Relaxed structures: Ga2AlSb3

A uniaxial stress strained Ga2AlSb3 along [001]. Positive strain is tensile. Indices refer to the conventional cell of the ordered crystal (Pm). On the cubic axes of the simpler crystal in which Al and Ga aren't told apart, [001] is of the type <111>. The atoms and the rest of the lattice relaxed, so that the only stress is the imposed one.

Ga2AlSb3 (Pm), -1% uniaxial strain along [001], relaxed in r2SCAN (VASP):
{"group": "Pm", "cell": {"a": 7.543, "b": 4.362, "c": 10.543, "beta": 90.05}, "sites": [["Al", "1a", 0.3331, 0, 0.6659], ["Al", "1a", 0.6669, 0, 0.3326], ["Ga", "1a", 0, 0, 0.9994], ["Ga", "1b", 0.1662, 0.5, 0.332], ["Ga", "1b", 0.4996, 0.5, 0.9996], ["Ga", "1b", 0.8337, 0.5, 0.6668], ["Sb", "1a", 0.0009, 0, 0.2499], ["Sb", "1a", 0.3331, 0, 0.9178], ["Sb", "1a", 0.668, 0, 0.5848], ["Sb", "1b", 0.1657, 0.5, 0.5832], ["Sb", "1b", 0.4993, 0.5, 0.2505], ["Sb", "1b", 0.8335, 0.5, 0.9176]]}

Ga2AlSb3 (Pm), -1% uniaxial strain along [001], relaxed in PBEsol (VASP):
{"group": "Pm", "cell": {"a": 7.52, "b": 4.352, "c": 10.504, "beta": 90.09}, "sites": [["Al", "1a", 0.3329, 0, 0.6656], ["Al", "1a", 0.6669, 0, 0.3327], ["Ga", "1a", 0.0003, 0, 0.9992], ["Ga", "1b", 0.1661, 0.5, 0.3317], ["Ga", "1b", 0.4998, 0.5, 0.9995], ["Ga", "1b", 0.8337, 0.5, 0.6671], ["Sb", "1a", 0.0012, 0, 0.2497], ["Sb", "1a", 0.3333, 0, 0.918], ["Sb", "1a", 0.6684, 0, 0.5853], ["Sb", "1b", 0.1651, 0.5, 0.5829], ["Sb", "1b", 0.4989, 0.5, 0.2504], ["Sb", "1b", 0.8337, 0.5, 0.9179]]}

Ga2AlSb3 (Pm), +1% uniaxial strain along [001], relaxed in r2SCAN (VASP):
{"group": "Pm", "cell": {"a": 7.514, "b": 4.346, "c": 10.756, "beta": 90.06}, "sites": [["Al", "1a", 0.333, 0, 0.6671], ["Al", "1a", 0.667, 0, 0.3338], ["Ga", "1a", 0, 0, 0.0005], ["Ga", "1b", 0.1663, 0.5, 0.3329], ["Ga", "1b", 0.4995, 0.5, 0.0007], ["Ga", "1b", 0.8338, 0.5, 0.668], ["Sb", "1a", 0.0008, 0, 0.2487], ["Sb", "1a", 0.3331, 0, 0.9168], ["Sb", "1a", 0.6679, 0, 0.5837], ["Sb", "1b", 0.1658, 0.5, 0.5819], ["Sb", "1b", 0.4995, 0.5, 0.2492], ["Sb", "1b", 0.8334, 0.5, 0.9166]]}

Ga2AlSb3 (Pm), +1% uniaxial strain along [001], relaxed in PBEsol (VASP):
{"group": "Pm", "cell": {"a": 7.488, "b": 4.334, "c": 10.716, "beta": 90.09}, "sites": [["Al", "1a", 0.3327, 0, 0.6672], ["Al", "1a", 0.6668, 0, 0.3341], ["Ga", "1a", 0.0001, 0, 0.0005], ["Ga", "1b", 0.1662, 0.5, 0.3326], ["Ga", "1b", 0.4999, 0.5, 0.0006], ["Ga", "1b", 0.834, 0.5, 0.668], ["Sb", "1a", 0.0009, 0, 0.2486], ["Sb", "1a", 0.3332, 0, 0.9171], ["Sb", "1a", 0.6682, 0, 0.5841], ["Sb", "1b", 0.1654, 0.5, 0.5815], ["Sb", "1b", 0.4991, 0.5, 0.249], ["Sb", "1b", 0.8337, 0.5, 0.9166]]}

Ga2AlSb3 (Pm), +2% uniaxial strain along [001], relaxed in r2SCAN (VASP):
{"group": "Pm", "cell": {"a": 7.501, "b": 4.339, "c": 10.862, "beta": 90.06}, "sites": [["Al", "1a", 0.333, 0, 0.6676], ["Al", "1a", 0.6669, 0, 0.3343], ["Ga", "1a", 0, 0, 0.0011], ["Ga", "1b", 0.1663, 0.5, 0.3334], ["Ga", "1b", 0.4996, 0.5, 0.0012], ["Ga", "1b", 0.8338, 0.5, 0.6683], ["Sb", "1a", 0.0008, 0, 0.2483], ["Sb", "1a", 0.3331, 0, 0.9164], ["Sb", "1a", 0.6678, 0, 0.5831], ["Sb", "1b", 0.166, 0.5, 0.5814], ["Sb", "1b", 0.4995, 0.5, 0.2487], ["Sb", "1b", 0.8334, 0.5, 0.9161]]}

Ga2AlSb3 (Pm), +2% uniaxial strain along [001], relaxed in PBEsol (VASP):
{"group": "Pm", "cell": {"a": 7.474, "b": 4.326, "c": 10.822, "beta": 90.08}, "sites": [["Al", "1a", 0.3326, 0, 0.6678], ["Al", "1a", 0.6667, 0, 0.3347], ["Ga", "1a", 0, 0, 0.0011], ["Ga", "1b", 0.1662, 0.5, 0.333], ["Ga", "1b", 0.4999, 0.5, 0.0011], ["Ga", "1b", 0.8341, 0.5, 0.6685], ["Sb", "1a", 0.0008, 0, 0.2481], ["Sb", "1a", 0.3331, 0, 0.9167], ["Sb", "1a", 0.6681, 0, 0.5837], ["Sb", "1b", 0.1656, 0.5, 0.5808], ["Sb", "1b", 0.4992, 0.5, 0.2484], ["Sb", "1b", 0.8337, 0.5, 0.9161]]}

Ga2AlSb3 (Pm), +2% uniaxial strain along [001], other dimensions held, relaxed in r2SCAN (VASP):
{"group": "Pm", "cell": {"a": 7.528, "b": 4.353, "c": 10.862, "beta": 90.06}, "sites": [["Al", "1a", 0.3331, 0, 0.6674], ["Al", "1a", 0.6669, 0, 0.334], ["Ga", "1a", 0, 0, 0.001], ["Ga", "1b", 0.1663, 0.5, 0.3333], ["Ga", "1b", 0.4996, 0.5, 0.001], ["Ga", "1b", 0.8338, 0.5, 0.6682], ["Sb", "1a", 0.0008, 0, 0.2485], ["Sb", "1a", 0.3331, 0, 0.9165], ["Sb", "1a", 0.6678, 0, 0.5832], ["Sb", "1b", 0.1659, 0.5, 0.5817], ["Sb", "1b", 0.4994, 0.5, 0.2489], ["Sb", "1b", 0.8335, 0.5, 0.9163]]}

Ga2AlSb3 (Pm), +2% uniaxial strain along [001], other dimensions held, relaxed in PBEsol (VASP):
{"group": "Pm", "cell": {"a": 7.504, "b": 4.343, "c": 10.822, "beta": 90.16}, "sites": [["Al", "1a", 0.3326, 0, 0.6676], ["Al", "1a", 0.6668, 0, 0.3345], ["Ga", "1a", 0.0001, 0, 0.0009], ["Ga", "1b", 0.1663, 0.5, 0.3328], ["Ga", "1b", 0.5, 0.5, 0.0009], ["Ga", "1b", 0.8341, 0.5, 0.6682], ["Sb", "1a", 0.0008, 0, 0.2483], ["Sb", "1a", 0.3331, 0, 0.9169], ["Sb", "1a", 0.668, 0, 0.5839], ["Sb", "1b", 0.1655, 0.5, 0.5811], ["Sb", "1b", 0.4992, 0.5, 0.2487], ["Sb", "1b", 0.8337, 0.5, 0.9162]]}
